Relaxed structures: PtBi2

Films of PtBi2 with (100) faces were cut to different thicknesses. Each has the bulk's composition, and bare surfaces. The in-plane lattice was held at the bulk's, and all atoms relaxed.

PtBi2 (I4/mmm), relaxed in PBEsol (VASP):
{"group": "I4/mmm", "cell": {"a": 3.389, "c": 12.719}, "sites": [["Bi", "4e", 0, 0, 0.3639], ["Pt", "2a", 0, 0, 0]]}

The (100) surface of PtBi2 (I4/mmm), 5.1 Å film, relaxed in PBEsol (VASP):
9
Lattice="12.7313 0 0 0 3.3876 0 0 0 16.394" pbc="T T F"
Bi 1.811 1.694 6.7
Pt 6.366 1.694 6.739
Bi 10.921 1.694 6.7
Pt 0 0 8.197
Bi 4.676 0 8.197
Bi 8.055 0 8.197
Bi 1.811 1.694 9.694
Pt 6.366 1.694 9.655
Bi 10.921 1.694 9.694

The (100) surface of PtBi2 (I4/mmm), 6.8 Å film, relaxed in PBEsol (VASP):
12
Lattice="12.7313 0 0 0 3.3876 0 0 0 18.0909" pbc="T T F"
Pt 6.366 1.694 6.705
Bi 1.601 1.694 6.907
Bi 11.131 1.694 6.907
Bi 4.525 0 7.783
Bi 8.206 0 7.783
Pt 0 0 8.489
Pt 6.366 1.694 9.602
Bi 1.84 1.694 10.308
Bi 10.891 1.694 10.308
Bi 4.765 0 11.184
Bi 7.966 0 11.184
Pt 0 0 11.386

The (100) surface of PtBi2 (I4/mmm), 8.5 Å film, relaxed in PBEsol (VASP):
15
Lattice="12.7313 0 0 0 3.3876 0 0 0 19.7879" pbc="T T F"
Bi 1.519 1.694 6.578
Bi 11.212 1.694 6.578
Pt 6.366 1.694 6.965
Bi 4.575 0 8.095
Bi 8.156 0 8.095
Pt 0 0 8.44
Bi 1.89 1.694 9.894
Pt 6.366 1.694 9.894
Bi 10.842 1.694 9.894
Pt 0 0 11.348
Bi 4.575 0 11.693
Bi 8.156 0 11.693
Pt 6.366 1.694 12.823
Bi 1.519 1.694 13.21
Bi 11.212 1.694 13.21

The (100) surface of PtBi2 (I4/mmm), 10.2 Å film, relaxed in PBEsol (VASP):
18
Lattice="12.7313 0 0 0 3.3876 0 0 0 21.4849" pbc="T T F"
Bi 1.526 1.694 6.689
Bi 11.205 1.694 6.689
Pt 6.366 1.694 7.248
Bi 4.426 0 8.03
Bi 8.305 0 8.03
Pt 0 0 8.5
Bi 1.817 1.694 10.041
Bi 10.915 1.694 10.041
Pt 6.366 1.694 10.093
Pt 0 0 11.392
Bi 4.549 0 11.444
Bi 8.182 0 11.444
Pt 6.366 1.694 12.985
Bi 1.94 1.694 13.455
Bi 10.792 1.694 13.455
Pt 0 0 14.236
Bi 4.84 0 14.796
Bi 7.892 0 14.796
